TaVN2 (Imm2)

This crystal was built from NbVN2 (Imm2; itself made from NbN by substitution) by replacing Nb by Ta.

How was it computed?
We optimised the atoms and lattice with plane-wave PBEsol in Quantum ESPRESSO, keeping the symmetry. For comparison we relaxed it with the machine-learned potential PET-OMat-S.

Computing times, on virtual CPUs of a shared server
Method | k-points | One run
PBEsol (Quantum ESPRESSO) | 14×14×14 | 1.7 min on 6 CPUs
r2SCAN (VASP) | 14×14×14 | not given
PET-OMat-S | n/a | under 1 s on 1 CPU
One run is the wall time to compute the 4-atom cell from scratch, at fixed geometry with those k-points, plus any analysis of its bands, orbitals and charges, which differs between methods.

Where are the atoms?
The crystal is orthorhombic (Imm2). Its primitive cell in POSCAR format:
TaVN2
1.0
-1.4232 2.7507 2.4464
1.4232 -2.7507 2.4464
1.4232 2.7507 -2.4464
N V Ta
2 1 1
Direct
0.9144 0.6677 0.2466
0.4211 0.6677 0.7534
0.8297 0.3297 0.5
0.3348 0.3348 0

What does the calculation predict?
Formation energy (eV/atom): PBEsol gives −1.361, PET-OMat-S gives −1.210
Volume per atom (Å³): PBEsol gives 9.58, PET-OMat-S gives 9.85
Bulk modulus (GPa): PET-OMat-S gives 336

It has no band gap in PBEsol, and the states at the Fermi level are mainly V d and Ta d.

What is known of its stability?
At 0 K, PET-OMat-S finds no imaginary vibration in a supercell of 32 atoms.